Computed properties of RuOsTe4 (P2/m)

The starting structure is a calculated one from the Open Quantum Materials Database.

How was it computed?
Our DFT code relaxed the cell in r2SCAN, with our DFT code's soft PAW datasets, plane waves to 500 eV, Gaussian smearing of 0.02 eV. That geometry also served for the hybrid HSE06 (our DFT code) and the hybrid HISS+SOC (our DFT code). A copy was also relaxed with PBEsol (our DFT code).

Computing times, on virtual CPUs of a shared Intel Xeon server
Method | k-points | One run
r2SCAN (our DFT code) | 5×6×4 | 91 s on 1 CPU
r2SCAN (VASP) | 5×6×4 | not given
PBEsol (our DFT code) | 5×6×4 | 62 s on 1 CPU
r2SCAN+SOC (our DFT code) | 5×6×4 | 2.9 min on 1 CPU
HSE06 (our DFT code) | 3×4×2 | 97 s on 1 CPU
HISS+SOC (our DFT code) | 3×4×2 | 6.6 min on 2 CPUs
One run is the wall time to compute the 6-atom cell from scratch, at fixed geometry with those k-points, plus any analysis of its bands, orbitals and charges, which differs between methods.

HISS is a doubly range-separated hybrid on PBE, with exact exchange only at middle range.

Where are the atoms?
The crystal is monoclinic (P2/m). Its primitive cell in POSCAR format:
RuOsTe4
1.0
-5.3271 0 -0.0013
0 -4.0563 0
0.0016 0 6.4391
Ru Te Os
1 4 1
Direct
0 0 0
0.7787 0 0.633
0.2213 0 0.367
0.7208 0.5 0.133
0.2792 0.5 0.867
0.5 0.5 0.5

What is known of its stability?
At 0 K, PBEsol finds no imaginary vibration at the zone centre.

What does the calculation predict?
Property | Method and value
Band gap (eV) | r2SCAN gives 0.62, HSE06 gives 1.05, PBEsol gives 0.39, HISS+SOC gives 1.18
Formation energy (eV/atom) | r2SCAN gives −0.274, PBEsol gives −0.223
Volume per atom (Å³) | r2SCAN gives 23.19, PBEsol gives 22.64
Bulk modulus (GPa) | PBEsol gives 129
Harmonic-mean electron mass (m_e) | r2SCAN gives 0.710, PBEsol gives 0.671
Harmonic-mean hole mass (m_e) | r2SCAN gives 0.41, PBEsol gives 0.39
Shear modulus (GPa) | PBEsol gives 78
Debye temperature from elasticity (K) | PBEsol gives 329
Highest TO phonon at Γ (cm⁻¹) | PBEsol gives 235

In r2SCAN the gap is indirect; the valence edge is mainly Te p and Os d.